CoAgCu2 (R3m)

CoAgCu2 was modelled from NiAgCu2 (R3m; itself made from Cu by substitution) by replacing Ni by Co.

Method
The geometry is from PBEsol (VASP, 500 eV cutoff) under symmetry constraints. Values from the machine-learned potential SevenNet-l3i5 follow a separate relaxation.

Computing times, on virtual CPUs of a shared server
Method | k-points | One run
PBEsol (VASP) | 16×16×16 | 3.5 min on 4 CPUs
SevenNet-l3i5 | n/a | under 1 s on 1 CPU
One run is the wall time to compute the 4-atom cell from scratch, at fixed geometry with those k-points, plus any analysis of its bands, orbitals and charges, which differs between methods.

The plasma energy is the unscreened one, from the bands' slopes on the Fermi surface, which was sampled on a fine grid of its own, and not on the k-mesh. It is not the plasmon's energy, which is shifted by transitions between bands. Among metals that have been measured, Drude fits to optical data mostly come within 10% of such values for simple and noble metals. They are up to about 40% lower for transition metals and their compounds, and lower still for strongly correlated ones. The mean over directions is a root mean square. Bulk CoAgCu2 was computed with parallel spins. At its relaxed geometry under PBEsol, one antiparallel start ends about 135 meV per magnetic atom higher, and no other order was tried.

Structure
The crystal is trigonal (R3m). Its primitive cell in extended XYZ format, in Å:
4
Lattice="1.3093 2.2678 0 -1.3093 2.2678 0 0 -1.5119 8.4901" pbc="T T T"
Co 0 1.512 4.383
Cu 0 3.024 8.358
Cu 0 0 6.357
Ag 0 3.024 2.127

Properties
Property | Method and value
Formation energy (eV/atom) | PBEsol gives 0.228, SevenNet-l3i5 gives 0.211
Spin moment per atom (μB) | PBEsol gives 0.41
Volume per atom (Å³) | PBEsol gives 12.61, SevenNet-l3i5 gives 13.35
Drude plasma energy (mean over directions), in eV | PBEsol gives 6.62

It has no band gap in PBEsol, and the states at the Fermi level are mainly Co d.

Stability
At 0 K, SevenNet-l3i5 finds it unstable, with imaginary vibration in a supercell of 64 atoms (down to 78i cm⁻¹). In PBEsol it is unstable against its elements.